Computed properties of Hg2MgZn3S6 (Pm)

Hg2MgZn3S6 was modelled from CdZn2S3 (R3m; itself made from ZnS by substitution) by replacing 25% of the Zn by Mg in an ordered pattern, then replacing Cd by Hg.

Structure relaxed by r2SCAN in the program VASP. Also run on that structure: the hybrid HSE06 (VASP). Relaxed separately: PBEsol (VASP).

Computing times, on virtual CPUs of a shared Intel Xeon server
Method | k-points | One run
r2SCAN (VASP) | 6×4×3 | not given
r2SCAN (GPAW) | 6×4×3 | 10 min on 6 CPUs
PBEsol (VASP) | 6×4×3 | not given
GLLB-SC (GPAW) | 6×4×3 | 2.5 min on 2 CPUs
TASK (GPAW) | 6×4×3 | 4.5 min on 4 CPUs
PBE0-1/3 (VASP) | 4×2×2 | not given
HSE06 (VASP) | 4×2×2 | not given
One run is the wall time to compute the 12-atom cell from scratch, at fixed geometry with those k-points, plus any analysis of its bands, orbitals and charges, which differs between methods.

Spin-orbit coupling is left out of the properties listed below, though the crystal holds Hg. The formation energy's elemental references include the S8 molecule.

The crystal is monoclinic (Pm). Its primitive cell in fractional coordinates:
a, b, c = 3.951, 6.85, 10.07 Å; α, β, γ = 103.11°, 90°, 90°
S 0 0.0898 0.2678
S 0.5 0.5895 0.2676
S 0.5 0.0169 0.5774
S 0 0.535 0.5795
S 0 0.3004 0.9024
S 0.5 0.7972 0.8931
Mg 0 0.2184 0.6561
Zn 0.5 0.7188 0.6552
Zn 0.5 0.9457 0.3404
Zn 0 0.449 0.341
Hg 0 0.9998 0.009
Hg 0.5 0.5062 0.0104

Property | Method and value
Band gap (eV) | r2SCAN gives 1.25, HSE06 gives 1.87, PBEsol gives 0.80
Formation energy (eV/atom) | r2SCAN gives −0.799, PBEsol gives −0.670
Volume per atom (Å³) | r2SCAN gives 22.12, PBEsol gives 21.77
Harmonic-mean electron mass (m_e) | r2SCAN gives 0.159, PBEsol gives 0.119

In r2SCAN the gap is direct; the valence edge is mainly S p and Hg d; the conduction edge is mainly S s and Hg s. PBE0-1/3 typically makes a semiconductor's gap 1.1 eV too wide. The hybrid PBE0-1/3 in the program VASP disagrees on the band gap, giving 3.11 eV.

At 0 K, the machine-learned potential PET-OMat-S finds no imaginary vibration in a supercell of 48 atoms.